Relaxed structures: CuAlO2

Superlattices of CuAlO2 and AuAlO2 were built with (0001) interfaces. Each has n planes of Cu and then n of Au, and n was varied. Each stands free: its atoms and lattice relaxed, so the two kinds of layer share one in-plane lattice. The two pure crystals are given unstrained, in the same structure.

CuAlO2 (P63/mmc), relaxed in GAM (VASP):
{"group": "P6_3/mmc", "cell": {"a": 2.902, "c": 11.506}, "sites": [["Al", "2a", 0, 0, 0], ["Cu", "2c", "1/3", "2/3", 0.25], ["O", "4f", "1/3", "2/3", 0.0835]]}

CuAuAl2O4 (P-6m2), 1 + 1 superlattice, relaxed in r2SCAN (VASP):
{"group": "P-6m2", "cell": {"a": 2.874, "c": 11.776}, "sites": [["Al", "2g", 0, 0, 0.2604], ["Au", "1e", "2/3", "1/3", 0], ["Cu", "1d", "1/3", "2/3", 0.5], ["O", "2h", "1/3", "2/3", 0.3417], ["O", "2i", "2/3", "1/3", 0.1801]]}

CuAuAl2O4 (P-6m2), 1 + 1 superlattice, relaxed in PBEsol (VASP):
{"group": "P-6m2", "cell": {"a": 2.876, "c": 11.735}, "sites": [["Al", "2g", 0, 0, 0.2601], ["Au", "1e", "2/3", "1/3", 0], ["Cu", "1d", "1/3", "2/3", 0.5], ["O", "2h", "1/3", "2/3", 0.342], ["O", "2i", "2/3", "1/3", 0.1792]]}

CuAuAl2O4 (P-6m2), 1 + 1 superlattice, relaxed in WC (GPAW):
{"group": "P-6m2", "cell": {"a": 2.885, "c": 11.811}, "sites": [["Al", "2g", 0, 0, 0.2606], ["Au", "1e", "2/3", "1/3", 0], ["Cu", "1d", "1/3", "2/3", 0.5], ["O", "2h", "1/3", "2/3", 0.3422], ["O", "2i", "2/3", "1/3", 0.1801]]}

CuAuAl2O4 (P-6m2), 1 + 1 superlattice, relaxed in GAM (VASP):
{"group": "P-6m2", "cell": {"a": 2.931, "c": 11.996}, "sites": [["Al", "2g", 0, 0, 0.2604], ["Au", "1e", "2/3", "1/3", 0], ["Cu", "1d", "1/3", "2/3", 0.5], ["O", "2h", "1/3", "2/3", 0.3403], ["O", "2i", "2/3", "1/3", 0.1818]]}

AuAlO2 (P63/mmc), relaxed in GAM (VASP):
{"group": "P6_3/mmc", "cell": {"a": 2.957, "c": 12.469}, "sites": [["Al", "2a", 0, 0, 0], ["Au", "2c", "1/3", "2/3", 0.25], ["O", "4f", "1/3", "2/3", 0.0754]]}
